Relaxed structures: InAl3O6

One point defect at a time was put into InAl3O6: Al vacancy (site 1 of 3); In vacancy. The perfect cell has 40 atoms. Its lattice was held, and the atoms relaxed.

A neutral In vacancy in InAl3O6 (R3), 40-atom cell, spin-polarized, relaxed in PBE:
{"group": "R3", "cell": {"a": 10.009, "c": 13.462}, "sites": [["Al", "3a", 0, 0, 0.1484], ["Al", "3a", 0, 0, 0.3564], ["Al", "3a", 0, 0, 0.827], ["Al", "9b", 0.0003, 0.4995, 0.848], ["Al", "9b", 0.002, 0.4987, 0.1483], ["Al", "9b", 0.0129, 0.5035, 0.3555], ["In", "9b", 0.0035, 0.5017, 0.6338], ["O", "9b", 0.0021, 0.1651, 0.7593], ["O", "9b", 0.0031, 0.6747, 0.0886], ["O", "9b", 0.004, 0.1776, 0.0896], ["O", "9b", 0.0096, 0.3074, 0.5843], ["O", "9b", 0.0155, 0.8005, 0.5821], ["O", "9b", 0.0222, 0.8681, 0.2496], ["O", "9b", 0.1715, 0.0124, 0.4244], ["O", "9b", 0.1789, 0.1422, 0.9149]]}
